Relaxed structures: Ba2ScBiSn2O9

In Ba2ScBiSn2O9, every Ba atom was replaced by Ca, Sr or Pb. Each began in the structure of Ba2ScBiSn2O9, and the atoms and the lattice relaxed within its symmetry.

Ca2ScBiSn2O9 (Cmmm), unstable to distortion according to a learned potential, relaxed in PBEsol (VASP):
{"group": "Cmmm", "cell": {"a": 5.659, "b": 17.275, "c": 4.04}, "sites": [["Bi", "2a", 0, 0, 0], ["Ca", "4i", 0, 0.3576, 0], ["O", "2b", 0, 0.5, 0], ["O", "4f", 0.25, 0.25, 0.5], ["O", "4i", 0, 0.1473, 0], ["O", "8q", 0.2495, 0.4163, 0.5], ["Sc", "2c", 0, 0.5, 0.5], ["Sn", "4j", 0, 0.1683, 0.5]]}

Sr2ScBiSn2O9 (Cmmm), unstable to distortion according to a learned potential, relaxed in PBEsol (VASP):
{"group": "Cmmm", "cell": {"a": 5.716, "b": 17.237, "c": 4.073}, "sites": [["Bi", "2a", 0, 0, 0], ["O", "2b", 0, 0.5, 0], ["O", "4f", 0.25, 0.25, 0.5], ["O", "4i", 0, 0.1536, 0], ["O", "8q", 0.2446, 0.0824, 0.5], ["Sc", "2c", 0, 0.5, 0.5], ["Sn", "4j", 0, 0.167, 0.5], ["Sr", "4i", 0, 0.3457, 0]]}

Pb2ScBiSn2O9 (Cmmm), unstable to distortion according to a learned potential, relaxed in PBEsol (VASP) (doubtful: two programs disagree under PBEsol):
{"group": "Cmmm", "cell": {"a": 5.745, "b": 17.25, "c": 4.075}, "sites": [["Bi", "2a", 0, 0, 0], ["O", "2b", 0, 0.5, 0], ["O", "4f", 0.25, 0.25, 0.5], ["O", "4i", 0, 0.1483, 0], ["O", "8q", 0.2425, 0.0814, 0.5], ["Pb", "4i", 0, 0.35, 0], ["Sc", "2c", 0, 0.5, 0.5], ["Sn", "4j", 0, 0.1681, 0.5]]}

Pb2ScBiSn2O9 (Cmmm), held on the lattice of Ba2ScBiSn2O9, relaxed in r2SCAN (VASP):
{"group": "Cmmm", "cell": {"a": 5.822, "b": 17.372, "c": 4.117}, "sites": [["Bi", "2a", 0, 0, 0], ["O", "2b", 0, 0.5, 0], ["O", "4f", 0.25, 0.25, 0.5], ["O", "4i", 0, 0.1494, 0], ["O", "8q", 0.2415, 0.0818, 0.5], ["Pb", "4i", 0, 0.3497, 0], ["Sc", "2c", 0, 0.5, 0.5], ["Sn", "4j", 0, 0.1682, 0.5]]}

Pb2ScBiSn2O9 (Cmmm), held on the lattice of Ba2ScBiSn2O9, relaxed in PBEsol (VASP):
{"group": "Cmmm", "cell": {"a": 5.793, "b": 17.32, "c": 4.109}, "sites": [["Bi", "2a", 0, 0, 0], ["O", "2b", 0, 0.5, 0], ["O", "4f", 0.25, 0.25, 0.5], ["O", "4i", 0, 0.1477, 0], ["O", "8q", 0.2427, 0.0815, 0.5], ["Pb", "4i", 0, 0.3508, 0], ["Sc", "2c", 0, 0.5, 0.5], ["Sn", "4j", 0, 0.1681, 0.5]]}
